Relaxed structures: TiCuGeSi

One point defect at a time was put into TiCuGeSi: Si vacancy; Cu-on-Si antisite; Si-on-Cu antisite. The perfect cell has 32 atoms. Its lattice was held, and the atoms relaxed.

TiCuGeSi (P4/nmm), relaxed in r2SCAN+SOC:
{"group": "P4/nmm", "origin": 2, "cell": {"a": 3.606, "c": 8.725}, "sites": [["Cu", "2a", 0.25, 0.75, 0], ["Ge", "2c", 0.25, 0.25, 0.8082], ["Si", "2b", 0.25, 0.75, 0.5], ["Ti", "2c", 0.25, 0.25, 0.2734]]}

A neutral Si vacancy in TiCuGeSi (P4/nmm), 32-atom cell, relaxed in r2SCAN:
{"group": "I-4m2", "cell": {"a": 7.213, "c": 17.448}, "sites": [["Cu", "2c", 0, 0.5, 0.25], ["Cu", "2d", 0, 0.5, 0.75], ["Cu", "4e", 0, 0, 0.2493], ["Cu", "8h", 0.2478, 0.2522, 0.75], ["Ge", "8i", 0, 0.2455, 0.8494], ["Ge", "8i", 0, 0.247, 0.3458], ["Si", "2b", 0, 0, 0.5], ["Si", "4f", 0, 0.5, 0.5002], ["Si", "8g", 0.2484, 0.2484, 0], ["Ti", "8i", 0, 0.2526, 0.6141], ["Ti", "8i", 0, 0.2595, 0.1153]]}

A neutral Si vacancy in TiCuGeSi (P4/nmm), 32-atom cell, relaxed in PBEsol:
{"group": "I-4m2", "cell": {"a": 7.189, "c": 17.227}, "sites": [["Cu", "2c", 0, 0.5, 0.25], ["Cu", "2d", 0, 0.5, 0.75], ["Cu", "4e", 0, 0, 0.2493], ["Cu", "8h", 0.2479, 0.2521, 0.75], ["Ge", "8i", 0, 0.2457, 0.8507], ["Ge", "8i", 0, 0.2469, 0.3473], ["Si", "2b", 0, 0, 0.5], ["Si", "4f", 0, 0.5, 0.5002], ["Si", "8g", 0.2464, 0.2464, 0], ["Ti", "8i", 0, 0.2523, 0.6147], ["Ti", "8i", 0, 0.2586, 0.1158]]}

A neutral Si vacancy in TiCuGeSi (P4/nmm), 32-atom cell, relaxed in r2SCAN+SOC:
{"group": "I-4m2", "cell": {"a": 7.213, "c": 17.449}, "sites": [["Cu", "2c", 0, 0.5, 0.25], ["Cu", "2d", 0, 0.5, 0.75], ["Cu", "4e", 0, 0, 0.2494], ["Cu", "8h", 0.2477, 0.2523, 0.75], ["Ge", "8i", 0, 0.2455, 0.8494], ["Ge", "8i", 0, 0.247, 0.3458], ["Si", "2b", 0, 0, 0.5], ["Si", "4f", 0, 0.5, 0.5002], ["Si", "8g", 0.2485, 0.2485, 0], ["Ti", "8i", 0, 0.2526, 0.6141], ["Ti", "8i", 0, 0.2595, 0.1154]]}

A neutral Cu-on-Si antisite in TiCuGeSi (P4/nmm), 32-atom cell, relaxed in r2SCAN:
{"group": "I-4m2", "cell": {"a": 7.213, "c": 17.448}, "sites": [["Cu", "2a", 0, 0, 0], ["Cu", "2c", 0, 0.5, 0.25], ["Cu", "2d", 0, 0.5, 0.75], ["Cu", "4e", 0, 0, 0.2488], ["Cu", "8h", 0.2476, 0.2524, 0.75], ["Ge", "8i", 0, 0.2465, 0.3455], ["Ge", "8i", 0, 0.2467, 0.8491], ["Si", "2b", 0, 0, 0.5], ["Si", "4f", 0, 0.5, 0.0002], ["Si", "8g", 0.2463, 0.2463, 0], ["Ti", "8i", 0, 0.251, 0.6135], ["Ti", "8i", 0, 0.2595, 0.1158]]}

A neutral Cu-on-Si antisite in TiCuGeSi (P4/nmm), 32-atom cell, relaxed in PBEsol:
{"group": "I-4m2", "cell": {"a": 7.189, "c": 17.227}, "sites": [["Cu", "2a", 0, 0, 0], ["Cu", "2c", 0, 0.5, 0.25], ["Cu", "2d", 0, 0.5, 0.75], ["Cu", "4e", 0, 0, 0.2488], ["Cu", "8h", 0.2477, 0.2523, 0.75], ["Ge", "8i", 0, 0.2465, 0.3469], ["Ge", "8i", 0, 0.2467, 0.8506], ["Si", "2b", 0, 0, 0.5], ["Si", "4f", 0, 0.5, 0.0002], ["Si", "8g", 0.2456, 0.2456, 0], ["Ti", "8i", 0, 0.251, 0.6142], ["Ti", "8i", 0, 0.2589, 0.1164]]}

A neutral Cu-on-Si antisite in TiCuGeSi (P4/nmm), 32-atom cell, relaxed in r2SCAN+SOC:
{"group": "I-4m2", "cell": {"a": 7.213, "c": 17.449}, "sites": [["Cu", "2a", 0, 0, 0], ["Cu", "2c", 0, 0.5, 0.25], ["Cu", "2d", 0, 0.5, 0.75], ["Cu", "4e", 0, 0, 0.2488], ["Cu", "8h", 0.2476, 0.2524, 0.75], ["Ge", "8i", 0, 0.2465, 0.3455], ["Ge", "8i", 0, 0.2467, 0.8491], ["Si", "2b", 0, 0, 0.5], ["Si", "4f", 0, 0.5, 0.0002], ["Si", "8g", 0.2464, 0.2464, 0], ["Ti", "8i", 0, 0.251, 0.6135], ["Ti", "8i", 0, 0.2596, 0.1158]]}

A neutral Si-on-Cu antisite in TiCuGeSi (P4/nmm), 32-atom cell, relaxed in r2SCAN:
{"group": "I-4m2", "cell": {"a": 7.213, "c": 17.448}, "sites": [["Cu", "2b", 0, 0, 0.5], ["Cu", "4f", 0, 0.5, 0.0022], ["Cu", "8g", 0.2428, 0.2428, 0], ["Ge", "8i", 0, 0.2521, 0.5942], ["Ge", "8i", 0, 0.2559, 0.103], ["Si", "2a", 0, 0, 0], ["Si", "2c", 0, 0.5, 0.25], ["Si", "2d", 0, 0.5, 0.75], ["Si", "4e", 0, 0, 0.2506], ["Si", "8h", 0.2499, 0.2501, 0.75], ["Ti", "8i", 0, 0.2455, 0.3636], ["Ti", "8i", 0, 0.247, 0.8638]]}

A neutral Si-on-Cu antisite in TiCuGeSi (P4/nmm), 32-atom cell, relaxed in PBEsol:
{"group": "I-4m2", "cell": {"a": 7.189, "c": 17.227}, "sites": [["Cu", "2a", 0, 0, 0], ["Cu", "4f", 0, 0.5, 0.5021], ["Cu", "8g", 0.2433, 0.2433, 0.5], ["Ge", "8i", 0, 0.2523, 0.0954], ["Ge", "8i", 0, 0.2565, 0.6044], ["Si", "2b", 0, 0, 0.5], ["Si", "2c", 0, 0.5, 0.25], ["Si", "2d", 0, 0.5, 0.75], ["Si", "4e", 0, 0, 0.2494], ["Si", "8h", 0.2499, 0.2501, 0.25], ["Ti", "8i", 0, 0.2454, 0.8641], ["Ti", "8i", 0, 0.2467, 0.3643]]}

A neutral Si-on-Cu antisite in TiCuGeSi (P4/nmm), 32-atom cell, relaxed in r2SCAN+SOC:
{"group": "I-4m2", "cell": {"a": 7.213, "c": 17.449}, "sites": [["Cu", "2a", 0, 0, 0], ["Cu", "4f", 0, 0.5, 0.5022], ["Cu", "8g", 0.2428, 0.2428, 0.5], ["Ge", "8i", 0, 0.2521, 0.0942], ["Ge", "8i", 0, 0.2559, 0.603], ["Si", "2b", 0, 0, 0.5], ["Si", "2c", 0, 0.5, 0.25], ["Si", "2d", 0, 0.5, 0.75], ["Si", "4e", 0, 0, 0.2494], ["Si", "8h", 0.25, 0.25, 0.25], ["Ti", "8i", 0, 0.2455, 0.8636], ["Ti", "8i", 0, 0.247, 0.3638]]}
